Relaxed structures: Sr2Ag

Films of Sr2Ag were cut with (001), (010) or (110) faces. Each has the bulk's composition, and bare surfaces. The in-plane lattice was held at the bulk's, and all atoms relaxed.

The (001) surface of Sr2Ag (C2/m), 15.0 Å film, relaxed in PBEsol:
12
Lattice="4.2919 0 0 -2.1459 7.0028 0 0 0 26.7617" pbc="T T F"
Sr 0 4.794 6.532
Ag 2.146 3.541 8.456
Sr 0 1.029 8.646
Sr 0 4.658 10.561
Ag 2.146 2.159 10.93
Sr 0 0.574 12.75
Sr 2.146 3.596 14.011
Ag 0 2.011 15.832
Sr 0 6.515 16.201
Sr 2.146 3.141 18.116
Ag 0 0.629 18.306
Sr 0 6.379 20.23

The (001) surface of Sr2Ag (C2/m), 15.0 Å film, relaxed in r2SCAN:
12
Lattice="4.3455 0 0 -2.1728 7.2374 0 0 0 26.7617" pbc="T T F"
Sr 0 4.949 6.456
Ag 2.173 3.605 8.384
Sr 0 1.072 8.579
Sr 0 4.783 10.511
Ag 2.173 2.256 10.902
Sr 0 0.594 12.723
Sr 2.173 3.716 14.039
Ag 0 2.054 15.86
Sr 0 6.764 16.25
Sr 2.173 3.238 18.183
Ag 0 0.705 18.377
Sr 0 6.598 20.305

The (010) surface of Sr2Ag (C2/m), 8.6 Å film, relaxed in PBEsol:
24
Lattice="11.279 -0.0001 0 -0.8244 9.3199 0 0 0 19.4376" pbc="T T F"
Sr 1.921 1.109 6.416
Sr 8.533 8.211 6.416
Sr 6.47 2.073 6.624
Sr 3.984 7.247 6.624
Ag 0.955 4.255 6.657
Ag 9.499 5.065 6.657
Ag 4.325 0.588 8.441
Ag 6.129 8.732 8.441
Sr 10.181 2.773 8.708
Sr 0.273 6.547 8.708
Sr 3.296 3.851 8.825
Sr 7.158 5.469 8.825
Sr 1.931 0.809 10.613
Sr 8.523 8.51 10.613
Sr 6.325 1.887 10.73
Sr 4.13 7.433 10.73
Ag 0.902 4.072 10.996
Ag 9.553 5.248 10.996
Ag 4.272 0.405 12.78
Sr 10.036 2.587 12.814
Sr 0.418 6.733 12.814
Ag 6.182 8.915 12.78
Sr 3.306 3.551 13.022
Sr 7.148 5.769 13.022

The (010) surface of Sr2Ag (C2/m), 8.6 Å film, relaxed in r2SCAN:
24
Lattice="11.528 0.107 0 -0.754 9.5596 0 0 0 19.4376" pbc="T T F"
Sr 1.963 1.143 6.389
Sr 8.811 8.524 6.389
Sr 6.616 2.142 6.595
Ag 0.99 4.347 6.621
Ag 9.784 5.319 6.621
Sr 4.158 7.525 6.595
Ag 4.438 0.673 8.423
Ag 6.336 8.994 8.423
Sr 10.433 2.96 8.696
Sr 0.341 6.706 8.696
Sr 3.391 3.996 8.804
Sr 7.383 5.671 8.804
Sr 1.996 0.837 10.634
Sr 8.778 8.829 10.634
Sr 6.482 1.98 10.742
Sr 4.292 7.687 10.742
Ag 0.949 4.161 11.015
Ag 9.825 5.506 11.015
Ag 4.397 0.486 12.817
Sr 10.299 2.799 12.842
Sr 0.475 6.868 12.842
Ag 6.377 9.18 12.817
Sr 3.424 3.69 13.048
Sr 7.35 5.976 13.048

The (110) surface of Sr2Ag (C2/m), 12.0 Å film, relaxed in PBEsol:
18
Lattice="7.3242 0 0 -1.9829 7.6819 0 0 0 24.3785" pbc="T T F"
Sr 4.525 4.829 6.719
Sr 4.744 0.791 7.519
Ag 1.469 5.455 7.785
Ag 2.703 3.023 8.626
Sr -0.735 7.645 8.914
Sr -0.3 3.682 9.86
Sr 3.148 5.714 10.483
Sr 3.555 1.814 11.47
Ag 0.193 6.382 11.732
Ag 1.376 3.923 12.647
Sr -0.003 0.809 12.908
Sr 5.746 4.591 13.895
Sr 1.869 6.623 14.518
Sr 2.304 2.66 15.464
Ag -1.134 7.282 15.753
Ag 0.1 4.85 16.594
Sr 6.133 1.832 16.86
Sr 4.368 5.475 17.66

The (110) surface of Sr2Ag (C2/m), 12.0 Å film, relaxed in r2SCAN:
18
Lattice="7.5564 0.0318 0 -2.0124 7.7924 0 0 0 24.3785" pbc="T T F"
Sr 4.588 4.88 6.652
Sr 4.863 0.812 7.504
Ag 1.542 5.542 7.766
Ag 2.729 3.049 8.582
Sr -0.758 7.738 8.863
Sr -0.291 3.748 9.832
Sr 3.248 5.791 10.487
Sr 3.667 1.868 11.466
Ag 0.256 6.492 11.729
Ag 1.407 3.979 12.649
Sr 0.009 0.811 12.912
Sr 5.972 4.712 13.892
Sr 1.954 6.723 14.546
Sr 2.422 2.733 15.516
Ag -1.066 7.422 15.796
Ag 0.122 4.929 16.612
Sr 6.369 1.899 16.875
Sr 4.632 5.623 17.726
